Relaxed structures: NaLaSe2

In NaLaSe2, every Na atom was replaced by Li, K or Rb. Each began in the structure of NaLaSe2, and the atoms and the lattice relaxed within its symmetry.

NaLaSe2 (P-3m1), relaxed in PBEsol (VASP):
{"group": "P-3m1", "cell": {"a": 4.25, "c": 7.297}, "sites": [["La", "1b", 0, 0, 0.5], ["Na", "1a", 0, 0, 0], ["Se", "2d", "1/3", "2/3", 0.2659]]}

NaLaSe2 (P-3m1), relaxed in WC (SIESTA):
{"group": "P-3m1", "cell": {"a": 4.257, "c": 7.33}, "sites": [["La", "1b", 0, 0, 0.5], ["Na", "1a", 0, 0, 0], ["Se", "2d", "1/3", "2/3", 0.2648]]}

LiLaSe2 (P-3m1), unstable to distortion according to a learned potential, relaxed in PBEsol (VASP):
{"group": "P-3m1", "cell": {"a": 4.155, "c": 6.818}, "sites": [["La", "1b", 0, 0, 0.5], ["Li", "1a", 0, 0, 0], ["Se", "2d", "1/3", "2/3", 0.24]]}

LiLaSe2 (P-3m1), unstable to distortion according to a learned potential, relaxed in WC (SIESTA):
{"group": "P-3m1", "cell": {"a": 4.168, "c": 6.833}, "sites": [["La", "1b", 0, 0, 0.5], ["Li", "1a", 0, 0, 0], ["Se", "2d", "1/3", "2/3", 0.239]]}

KLaSe2 (P-3m1), relaxed in PBEsol (VASP):
{"group": "P-3m1", "cell": {"a": 4.334, "c": 7.867}, "sites": [["K", "1a", 0, 0, 0], ["La", "1b", 0, 0, 0.5], ["Se", "2d", "1/3", "2/3", 0.2897]]}

KLaSe2 (P-3m1), relaxed in WC (SIESTA):
{"group": "P-3m1", "cell": {"a": 4.333, "c": 7.881}, "sites": [["K", "1a", 0, 0, 0], ["La", "1b", 0, 0, 0.5], ["Se", "2d", "1/3", "2/3", 0.2872]]}

RbLaSe2 (P-3m1), relaxed in PBEsol (VASP):
{"group": "P-3m1", "cell": {"a": 4.368, "c": 8.115}, "sites": [["La", "1b", 0, 0, 0.5], ["Rb", "1a", 0, 0, 0], ["Se", "2d", "1/3", "2/3", 0.2987]]}

RbLaSe2 (P-3m1), relaxed in WC (SIESTA):
{"group": "P-3m1", "cell": {"a": 4.366, "c": 8.126}, "sites": [["La", "1b", 0, 0, 0.5], ["Rb", "1a", 0, 0, 0], ["Se", "2d", "1/3", "2/3", 0.2961]]}
